Relaxed structures: Al5N4As

In Al5N4As, every Al atom was replaced by Ga or In. Each began in the structure of Al5N4As, and the atoms and the lattice relaxed within its symmetry.

Al5N4As (I-4m2), relaxed in N12 (VASP):
{"group": "I-4m2", "cell": {"a": 3.195, "c": 23.236}, "sites": [["Al", "2b", 0, 0, 0.5], ["Al", "4e", 0, 0, 0.0883], ["Al", "4e", 0, 0, 0.3253], ["As", "2d", 0, 0.5, 0.75], ["N", "4f", 0, 0.5, 0.1325], ["N", "4f", 0, 0.5, 0.5439]]}

Al5N4As (I-4m2), relaxed in HSE12s (our DFT code):
{"group": "I-4m2", "cell": {"a": 3.24, "c": 23.077}, "sites": [["Al", "2b", 0, 0, 0.5], ["Al", "4e", 0, 0, 0.0882], ["Al", "4e", 0, 0, 0.3235], ["As", "2d", 0, 0.5, 0.75], ["N", "4f", 0, 0.5, 0.1325], ["N", "4f", 0, 0.5, 0.544]]}

Ga5N4As (I-4m2), relaxed in r2SCAN (our DFT code):
{"group": "I-4m2", "cell": {"a": 3.35, "c": 23.562}, "sites": [["As", "2d", 0, 0.5, 0.75], ["Ga", "2b", 0, 0, 0.5], ["Ga", "4e", 0, 0, 0.0897], ["Ga", "4e", 0, 0, 0.3194], ["N", "4f", 0, 0.5, 0.1349], ["N", "4f", 0, 0.5, 0.545]]}

Ga5N4As (I-4m2), relaxed in PBEsol (our DFT code):
{"group": "I-4m2", "cell": {"a": 3.338, "c": 23.723}, "sites": [["As", "2d", 0, 0.5, 0.75], ["Ga", "2b", 0, 0, 0.5], ["Ga", "4e", 0, 0, 0.0896], ["Ga", "4e", 0, 0, 0.32], ["N", "4f", 0, 0.5, 0.1348], ["N", "4f", 0, 0.5, 0.5449]]}

Ga5N4As (I-4m2), relaxed in N12 (VASP):
{"group": "I-4m2", "cell": {"a": 3.322, "c": 23.684}, "sites": [["As", "2d", 0, 0.5, 0.75], ["Ga", "2b", 0, 0, 0.5], ["Ga", "4e", 0, 0, 0.0897], ["Ga", "4e", 0, 0, 0.3199], ["N", "4f", 0, 0.5, 0.1349], ["N", "4f", 0, 0.5, 0.5449]]}

Ga5N4As (I-4m2), relaxed in HSE06 (our DFT code):
{"group": "I-4m2", "cell": {"a": 3.354, "c": 23.507}, "sites": [["As", "2d", 0, 0.5, 0.75], ["Ga", "2b", 0, 0, 0.5], ["Ga", "4e", 0, 0, 0.0897], ["Ga", "4e", 0, 0, 0.3193], ["N", "4f", 0, 0.5, 0.1348], ["N", "4f", 0, 0.5, 0.5449]]}

Ga5N4As (I-4m2), relaxed in HSE12s (our DFT code):
{"group": "I-4m2", "cell": {"a": 3.343, "c": 23.424}, "sites": [["As", "2d", 0, 0.5, 0.75], ["Ga", "2b", 0, 0, 0.5], ["Ga", "4e", 0, 0, 0.0896], ["Ga", "4e", 0, 0, 0.3195], ["N", "4f", 0, 0.5, 0.1346], ["N", "4f", 0, 0.5, 0.5449]]}

In5N4As (I-4m2), relaxed in PBEsol (our DFT code):
{"group": "I-4m2", "cell": {"a": 3.657, "c": 26.284}, "sites": [["As", "2d", 0, 0.5, 0.75], ["In", "2b", 0, 0, 0.5], ["In", "4e", 0, 0, 0.0898], ["In", "4e", 0, 0, 0.3191], ["N", "4f", 0, 0.5, 0.1358], ["N", "4f", 0, 0.5, 0.5452]]}

In5N4As (I-4m2), relaxed in N12 (VASP):
{"group": "I-4m2", "cell": {"a": 3.652, "c": 26.223}, "sites": [["As", "2d", 0, 0.5, 0.75], ["In", "2b", 0, 0, 0.5], ["In", "4e", 0, 0, 0.0901], ["In", "4e", 0, 0, 0.3186], ["N", "4f", 0, 0.5, 0.136], ["N", "4f", 0, 0.5, 0.5453]]}

In5N4As (I-4m2), relaxed in HSE06 (our DFT code):
{"group": "I-4m2", "cell": {"a": 3.679, "c": 25.977}, "sites": [["As", "2d", 0, 0.5, 0.75], ["In", "2b", 0, 0, 0.5], ["In", "4e", 0, 0, 0.09], ["In", "4e", 0, 0, 0.3185], ["N", "4f", 0, 0.5, 0.1357], ["N", "4f", 0, 0.5, 0.5452]]}

In5N4As (I-4m2), relaxed in HSE12s (our DFT code):
{"group": "I-4m2", "cell": {"a": 3.667, "c": 25.889}, "sites": [["As", "2d", 0, 0.5, 0.75], ["In", "2b", 0, 0, 0.5], ["In", "4e", 0, 0, 0.0899], ["In", "4e", 0, 0, 0.3187], ["N", "4f", 0, 0.5, 0.1356], ["N", "4f", 0, 0.5, 0.5451]]}

Ga5N4As (I-4m2), held on the lattice of Al5N4As, relaxed in r2SCAN (our DFT code):
{"group": "I-4m2", "cell": {"a": 3.252, "c": 23.203}, "sites": [["As", "2d", 0, 0.5, 0.75], ["Ga", "2b", 0, 0, 0.5], ["Ga", "4e", 0, 0, 0.09], ["Ga", "4e", 0, 0, 0.3193], ["N", "4f", 0, 0.5, 0.1352], ["N", "4f", 0, 0.5, 0.545]]}

Ga5N4As (I-4m2), held on the lattice of Al5N4As, relaxed in PBEsol (our DFT code):
{"group": "I-4m2", "cell": {"a": 3.238, "c": 23.461}, "sites": [["As", "2d", 0, 0.5, 0.75], ["Ga", "2b", 0, 0, 0.5], ["Ga", "4e", 0, 0, 0.0899], ["Ga", "4e", 0, 0, 0.3199], ["N", "4f", 0, 0.5, 0.1352], ["N", "4f", 0, 0.5, 0.545]]}

Ga5N4As (I-4m2), held on the lattice of Al5N4As, relaxed in N12 (VASP):
{"group": "I-4m2", "cell": {"a": 3.195, "c": 23.236}, "sites": [["As", "2d", 0, 0.5, 0.75], ["Ga", "2b", 0, 0, 0.5], ["Ga", "4e", 0, 0, 0.0902], ["Ga", "4e", 0, 0, 0.3197], ["N", "4f", 0, 0.5, 0.1353], ["N", "4f", 0, 0.5, 0.5451]]}

Ga5N4As (I-4m2), held on the lattice of Al5N4As, relaxed in HSE06 (our DFT code):
{"group": "I-4m2", "cell": {"a": 3.252, "c": 23.14}, "sites": [["As", "2d", 0, 0.5, 0.75], ["Ga", "2b", 0, 0, 0.5], ["Ga", "4e", 0, 0, 0.09], ["Ga", "4e", 0, 0, 0.3193], ["N", "4f", 0, 0.5, 0.1351], ["N", "4f", 0, 0.5, 0.545]]}

Ga5N4As (I-4m2), held on the lattice of Al5N4As, relaxed in HSE12s (our DFT code):
{"group": "I-4m2", "cell": {"a": 3.241, "c": 23.064}, "sites": [["As", "2d", 0, 0.5, 0.75], ["Ga", "2b", 0, 0, 0.5], ["Ga", "4e", 0, 0, 0.0899], ["Ga", "4e", 0, 0, 0.3195], ["N", "4f", 0, 0.5, 0.1349], ["N", "4f", 0, 0.5, 0.545]]}
